Relaxed structures: AlBN2

A uniaxial stress strained AlBN2 along [010]. Positive strain is tensile. Indices refer to the conventional cell of the ordered crystal (Imm2). The atoms and the rest of the lattice relaxed, so that the only stress is the imposed one.

AlBN2 (Imm2), -0.8% uniaxial strain along [010], relaxed in r2SCAN+D3(BJ):
{"group": "Imm2", "cell": {"a": 2.667, "b": 24.942, "c": 4.545}, "sites": [["Al", "4d", 0, 0.2271, 0.0145], ["Al", "4d", 0, 0.3367, 0.9497], ["B", "2a", 0, 0, 0.2125], ["B", "2b", 0, 0.5, 0.2124], ["B", "4d", 0, 0.1256, 0.9035], ["N", "2a", 0, 0, 0.8798], ["N", "2b", 0, 0.5, 0.8782], ["N", "4d", 0, 0.1582, 0.1729], ["N", "4d", 0, 0.2246, 0.6074], ["N", "4d", 0, 0.3824, 0.2606]]}

AlBN2 (Imm2), -0.8% uniaxial strain along [010], relaxed in PBE+D3(BJ):
{"group": "Imm2", "cell": {"a": 2.674, "b": 25.026, "c": 4.557}, "sites": [["Al", "4d", 0, 0.1634, 0.05], ["Al", "4d", 0, 0.2731, 0.9852], ["B", "2a", 0, 0, 0.7861], ["B", "2b", 0, 0.5, 0.7858], ["B", "4d", 0, 0.3746, 0.0979], ["N", "2a", 0, 0, 0.1203], ["N", "2b", 0, 0.5, 0.1187], ["N", "4d", 0, 0.1172, 0.74], ["N", "4d", 0, 0.2757, 0.3937], ["N", "4d", 0, 0.3422, 0.8278]]}

AlBN2 (Imm2), +0.8% uniaxial strain along [010], relaxed in r2SCAN+D3(BJ):
{"group": "Imm2", "cell": {"a": 2.667, "b": 25.344, "c": 4.539}, "sites": [["Al", "4d", 0, 0.1645, 0.0499], ["Al", "4d", 0, 0.2725, 0.9845], ["B", "2a", 0, 0, 0.7886], ["B", "2b", 0, 0.5, 0.7885], ["B", "4d", 0, 0.3727, 0.0964], ["N", "2a", 0, 0, 0.1227], ["N", "2b", 0, 0.5, 0.1214], ["N", "4d", 0, 0.1192, 0.7393], ["N", "4d", 0, 0.2751, 0.3921], ["N", "4d", 0, 0.3404, 0.8272]]}

AlBN2 (Imm2), +0.8% uniaxial strain along [010], relaxed in PBE+D3(BJ):
{"group": "Imm2", "cell": {"a": 2.674, "b": 25.429, "c": 4.551}, "sites": [["Al", "4d", 0, 0.1646, 0.0496], ["Al", "4d", 0, 0.2727, 0.9844], ["B", "2a", 0, 0, 0.7867], ["B", "2b", 0, 0.5, 0.7865], ["B", "4d", 0, 0.3729, 0.0979], ["N", "2a", 0, 0, 0.1208], ["N", "2b", 0, 0.5, 0.1196], ["N", "4d", 0, 0.1188, 0.74], ["N", "4d", 0, 0.2754, 0.3933], ["N", "4d", 0, 0.3408, 0.828]]}

AlBN2 (Imm2), +1.6% uniaxial strain along [010], relaxed in r2SCAN+D3(BJ):
{"group": "Imm2", "cell": {"a": 2.667, "b": 25.545, "c": 4.537}, "sites": [["Al", "4d", 0, 0.2277, 0.9842], ["Al", "4d", 0, 0.3349, 0.0499], ["B", "2a", 0, 0, 0.7884], ["B", "2b", 0, 0.5, 0.7885], ["B", "4d", 0, 0.1281, 0.0965], ["N", "2a", 0, 0, 0.1214], ["N", "2b", 0, 0.5, 0.1226], ["N", "4d", 0, 0.1603, 0.8275], ["N", "4d", 0, 0.225, 0.392], ["N", "4d", 0, 0.38, 0.7394]]}

AlBN2 (Imm2), +1.6% uniaxial strain along [010], relaxed in PBE+D3(BJ):
{"group": "Imm2", "cell": {"a": 2.674, "b": 25.631, "c": 4.55}, "sites": [["Al", "4d", 0, 0.2275, 0.0158], ["Al", "4d", 0, 0.3349, 0.9503], ["B", "2a", 0, 0, 0.2137], ["B", "2b", 0, 0.5, 0.2135], ["B", "4d", 0, 0.128, 0.902], ["N", "2a", 0, 0, 0.8806], ["N", "2b", 0, 0.5, 0.8795], ["N", "4d", 0, 0.1599, 0.1717], ["N", "4d", 0, 0.2247, 0.6067], ["N", "4d", 0, 0.3803, 0.2599]]}

AlBN2 (Imm2), +1.6% uniaxial strain along [010], other dimensions held, relaxed in r2SCAN+D3(BJ):
{"group": "Imm2", "cell": {"a": 2.667, "b": 25.545, "c": 4.542}, "sites": [["Al", "4d", 0, 0.1651, 0.95], ["Al", "4d", 0, 0.2723, 0.0154], ["B", "2a", 0, 0, 0.2117], ["B", "2b", 0, 0.5, 0.2117], ["B", "4d", 0, 0.3718, 0.9035], ["N", "2a", 0, 0, 0.8776], ["N", "2b", 0, 0.5, 0.8788], ["N", "4d", 0, 0.1202, 0.2606], ["N", "4d", 0, 0.2749, 0.6079], ["N", "4d", 0, 0.3397, 0.1726]]}

AlBN2 (Imm2), +1.6% uniaxial strain along [010], other dimensions held, relaxed in PBE+D3(BJ):
{"group": "Imm2", "cell": {"a": 2.674, "b": 25.631, "c": 4.554}, "sites": [["Al", "4d", 0, 0.1652, 0.0498], ["Al", "4d", 0, 0.2725, 0.9845], ["B", "2a", 0, 0, 0.7865], ["B", "2b", 0, 0.5, 0.7862], ["B", "4d", 0, 0.3719, 0.098], ["N", "2a", 0, 0, 0.1204], ["N", "2b", 0, 0.5, 0.1193], ["N", "4d", 0, 0.1198, 0.74], ["N", "4d", 0, 0.2752, 0.3933], ["N", "4d", 0, 0.3401, 0.8282]]}
